Relaxed structures: Pt3Sn

Hydrostatic pressure was applied to Pt3Sn. The atoms and the lattice relaxed at each pressure.

Pt3Sn (Pm-3m), relaxed in MS2 (GPAW):
{"group": "Pm-3m", "cell": {"a": 3.995}, "sites": [["Pt", "3c", 0, 0.5, 0.5], ["Sn", "1a", 0, 0, 0]]}

Pt3Sn (Pm-3m), at 2 GPa, relaxed in r2SCAN (VASP):
{"group": "Pm-3m", "cell": {"a": 4.018}, "sites": [["Pt", "3c", 0, 0.5, 0.5], ["Sn", "1a", 0, 0, 0]]}

Pt3Sn (Pm-3m), at 4 GPa, relaxed in r2SCAN (VASP):
{"group": "Pm-3m", "cell": {"a": 4.007}, "sites": [["Pt", "3c", 0, 0.5, 0.5], ["Sn", "1a", 0, 0, 0]]}

Pt3Sn (Pm-3m), at 6 GPa, relaxed in r2SCAN (VASP):
{"group": "Pm-3m", "cell": {"a": 3.996}, "sites": [["Pt", "3c", 0, 0.5, 0.5], ["Sn", "1a", 0, 0, 0]]}

Pt3Sn (Pm-3m), at 6 GPa, relaxed in MS2 (GPAW):
{"group": "Pm-3m", "cell": {"a": 3.963}, "sites": [["Pt", "3c", 0, 0.5, 0.5], ["Sn", "1a", 0, 0, 0]]}
